Relaxed structures: TiSn3Se8

Sheets with different numbers of (100) layers were taken from layered TiSn3Se8, stacked as in the bulk. Indices refer to the conventional cell of the ordered crystal (P2/m). On the hexagonal axes of the simpler crystal in which Ti and Sn aren't told apart, (100) is of the type {0001}. Each sheet stands free in vacuum, and its atoms and in-plane lattice relaxed.

A sheet of TiSn3Se8 (P2/m), 1 layer, relaxed in PBE+D3(BJ) (VASP):
12
Lattice="7.5201 0 0 0 6.5446 0 0 0 16.1893" pbc="T T F"
Se 3.76 2.084 6.512
Se 0 2.177 6.493
Se 1.976 5.507 6.522
Se 5.544 5.507 6.522
Sn 0 0 8.095
Ti 3.76 0 8.095
Sn 1.914 3.272 8.095
Sn 5.606 3.272 8.095
Se 1.976 1.038 9.667
Se 5.544 1.038 9.667
Se 0 4.367 9.697
Se 3.76 4.461 9.677

A sheet of TiSn3Se8 (P2/m), 2 layers, relaxed in PBE+D3(BJ) (VASP):
24
Lattice="7.5361 0 0 0 6.5546 0 0 0 22.019" pbc="T T F"
Se 0 2.176 6.359
Se 3.768 2.047 6.493
Se 2.039 5.558 6.457
Se 5.497 5.558 6.457
Sn 1.91 3.306 7.93
Sn 5.626 3.306 7.93
Sn 0 6.529 7.926
Ti 3.768 6.525 8.284
Se 1.927 1.072 9.589
Se 5.609 1.072 9.589
Se 0 4.353 9.566
Se 3.768 4.434 9.638
Se 3.768 2.075 12.381
Se 1.927 5.437 12.43
Se 5.609 5.437 12.43
Se 0 2.157 12.453
Ti 3.768 6.539 13.735
Sn 1.91 3.203 14.089
Sn 5.626 3.203 14.089
Sn 0 6.534 14.093
Se 3.768 4.462 15.526
Se 2.039 0.951 15.562
Se 5.497 0.951 15.562
Se 0 4.333 15.66
